Relaxed structures: Au8In3

One point defect at a time was put into Au8In3: Au vacancy (site 4 of 4); H interstitial; Ne interstitial. The perfect cell has 33 atoms. Its lattice was held, and the atoms relaxed.

A neutral Au vacancy (site 4 of 4) in Au8In3 (C2/m), 33-atom cell, relaxed in r2SCAN:
32
Lattice="4.7516 6.1208 -0.0728 -4.7516 6.1208 0.0728 -2.6414 0 10.5413" pbc="T T T"
In 4.727 6.121 -0.05
In -0.041 4.205 0.072
In -0.041 8.037 0.072
Au 1.887 6.121 0.919
Au -2.799 4.181 1.049
Au -2.799 8.06 1.049
Au -0.96 2.097 1.887
Au -0.96 10.145 1.887
Au 0.855 4.13 2.794
Au 0.855 8.111 2.794
Au -3.886 6.121 2.905
In -1.897 4.201 3.726
In 2.759 6.121 3.686
In -1.897 8.04 3.726
Au -0.017 2.001 4.758
Au 0.047 6.121 4.797
Au -0.017 10.24 4.758
Au -2.727 2.145 5.663
Au -2.727 10.097 5.663
Au -2.667 6.121 5.767
In -0.669 4.026 6.776
In -5.449 6.121 6.843
In -0.669 8.216 6.776
Au 1.33 6.121 7.537
Au -3.518 4.102 7.716
Au -3.518 8.14 7.716
Au -1.602 6.121 8.58
Au -1.718 2.075 8.758
Au -1.718 10.167 8.758
Au 0.223 4.07 9.554
Au -4.542 6.121 9.634
Au 0.223 8.172 9.554

A neutral Au vacancy (site 4 of 4) in Au8In3 (C2/m), 33-atom cell, relaxed in PBEsol:
32
Lattice="4.7202 6.1279 -0.0751 -4.7202 6.1279 0.0751 -2.6325 0 10.3245" pbc="T T T"
In 4.71 6.128 -0.06
In -0.055 4.189 0.077
In -0.055 8.066 0.077
Au 1.866 6.128 0.897
Au -2.82 4.13 0.981
Au -2.82 8.125 0.981
Au -0.927 2.08 1.875
Au -0.927 10.176 1.875
Au 0.937 4.111 2.771
Au -3.789 6.128 2.843
Au 0.937 8.144 2.771
In -1.841 4.204 3.63
In 2.796 6.128 3.614
In -1.841 8.052 3.63
Au 0.042 2.029 4.655
Au 0.075 6.128 4.672
Au 0.042 10.227 4.655
Au -2.673 2.107 5.614
Au -2.673 10.149 5.614
Au -2.655 6.128 5.655
In -0.704 4.076 6.622
In -0.704 8.18 6.622
In -5.472 6.128 6.689
Au -3.584 4.11 7.539
Au 1.196 6.128 7.453
Au -3.584 8.146 7.539
Au -1.694 6.128 8.441
Au -1.736 2.086 8.493
Au -1.736 10.17 8.493
Au 0.2 4.075 9.371
Au 0.2 8.18 9.371
Au -4.547 6.128 9.451

A neutral H interstitial in Au8In3 (C2/m), 33-atom cell, relaxed in r2SCAN:
34
Lattice="4.7516 6.1208 -0.0728 -4.7516 6.1208 0.0728 -2.6414 0 10.5413" pbc="T T T"
In 0.036 8.19 0.001
Au 1.93 6.193 0.937
Au -2.862 4.142 0.986
Au -2.784 8.198 0.952
Au -0.91 2.136 1.768
Au -0.911 6.155 1.873
Au -0.937 10.268 1.917
Au 0.895 4.075 2.73
Au 0.945 8.204 2.832
Au -3.743 6.206 2.867
In 3.007 6.288 3.629
In -1.912 4.094 3.756
In -1.881 8.214 3.757
H 1.244 4.893 4.365
Au 0.067 10.275 4.732
Au 0.149 2.07 4.817
Au 0.017 6.24 4.798
Au -2.61 2.049 5.717
Au -2.655 6.111 5.741
Au -2.56 10.112 5.862
In -0.673 4.091 6.766
In -5.424 6.119 6.823
In -0.626 8.196 6.764
Au 1.261 6.112 7.576
Au -3.481 4.1 7.658
Au -3.53 8.149 7.732
Au -1.653 2.052 8.635
Au -1.623 6.173 8.62
Au -1.661 10.217 8.688
Au 0.269 8.2 9.486
Au 0.246 4.134 9.551
Au -4.504 6.137 9.587
In -2.619 0.041 10.524
In -2.596 4.153 10.464

A neutral H interstitial in Au8In3 (C2/m), 33-atom cell, relaxed in PBEsol:
34
Lattice="4.7202 6.1279 -0.0751 -4.7202 6.1279 0.0751 -2.6325 0 10.3245" pbc="T T T"
Au 1.939 6.19 0.873
Au -2.767 8.197 0.915
Au -2.808 4.136 0.957
Au -0.877 2.13 1.813
Au -0.886 6.161 1.859
Au -0.884 10.262 1.868
Au 0.968 4.107 2.628
Au -3.696 6.197 2.821
Au 0.988 8.205 2.767
In 2.971 6.238 3.56
In -1.882 4.116 3.693
In -1.86 8.236 3.671
H 1.164 4.845 4.329
Au 0.086 10.273 4.64
Au 0.127 2.099 4.655
Au 0.007 6.263 4.678
Au -2.616 2.048 5.615
Au -2.665 6.157 5.641
Au -2.564 10.146 5.748
In -0.707 4.099 6.619
In -0.654 8.207 6.638
In -5.412 6.152 6.68
Au 1.196 6.126 7.43
Au -3.518 4.109 7.499
Au -3.548 8.179 7.559
Au -1.671 2.056 8.433
Au -1.643 6.171 8.423
Au -1.646 10.246 8.484
Au 0.253 4.125 9.349
Au 0.256 8.202 9.339
Au -4.469 6.16 9.411
In -2.596 4.142 10.239
In -2.583 8.201 10.321
In -7.315 6.168 10.387

A neutral Ne interstitial in Au8In3 (C2/m), 33-atom cell, relaxed in r2SCAN:
34
Lattice="4.7516 6.1208 -0.0728 -4.7516 6.1208 0.0728 -2.6414 0 10.5413" pbc="T T T"
In -0.003 4.066 0.036
In -0.003 8.176 0.036
In -4.703 6.121 0.249
Au 1.889 6.121 0.752
Au -2.938 4.095 1.017
Au -2.938 8.146 1.017
Au -0.913 2.122 1.779
Au -0.808 6.121 1.772
Au -0.913 10.12 1.779
Au -3.626 6.121 3.02
Au 1.043 4.136 3.054
Au 1.043 8.106 3.054
In 3.006 6.121 3.312
In -1.823 4.052 3.59
In -1.823 8.189 3.59
Au -0.302 6.121 4.577
Au -0.158 1.881 4.73
Au -0.158 10.36 4.73
Ne 2.018 6.121 5.718
Au -2.659 2.738 5.776
Au -2.73 6.121 5.821
Au -2.659 9.504 5.776
In -0.458 4.171 6.705
In -0.458 8.071 6.705
In -5.193 6.121 6.938
Au -3.579 4.086 7.971
Au -3.579 8.156 7.971
Au 1.028 6.121 8.205
Au -1.751 1.935 8.4
Au -1.751 10.306 8.4
Au -1.746 6.121 8.513
Au -0.022 3.93 9.585
Au -0.022 8.312 9.585
Au -4.627 6.121 9.73

A neutral Ne interstitial in Au8In3 (C2/m), 33-atom cell, relaxed in PBEsol:
34
Lattice="4.7202 6.1279 -0.0751 -4.7202 6.1279 0.0751 -2.6325 0 10.3245" pbc="T T T"
In 0.012 4.069 0.029
In 0.012 8.187 0.029
In -4.682 6.128 0.259
Au 1.873 6.128 0.746
Au -2.908 4.102 0.966
Au -2.908 8.153 0.966
Au -0.829 6.128 1.732
Au -0.893 2.133 1.782
Au -0.893 10.122 1.782
Au 1.048 4.149 2.949
Au -3.603 6.128 2.941
Au 1.048 8.106 2.949
In 3.005 6.128 3.271
In -1.829 4.069 3.534
In -1.829 8.186 3.534
Au -0.298 6.128 4.466
Au -0.112 1.911 4.631
Au -0.112 10.345 4.631
Ne 1.967 6.128 5.591
Au -2.632 2.672 5.663
Au -2.722 6.128 5.708
Au -2.632 9.583 5.663
In -0.49 4.183 6.57
In -0.49 8.073 6.57
In -5.213 6.128 6.783
Au -3.598 4.101 7.76
Au -3.598 8.155 7.76
Au 0.995 6.128 8.017
Au -1.77 1.956 8.279
Au -1.77 10.3 8.279
Au -1.771 6.128 8.37
Au 0.024 3.947 9.399
Au 0.024 8.308 9.399
Au -4.596 6.128 9.51
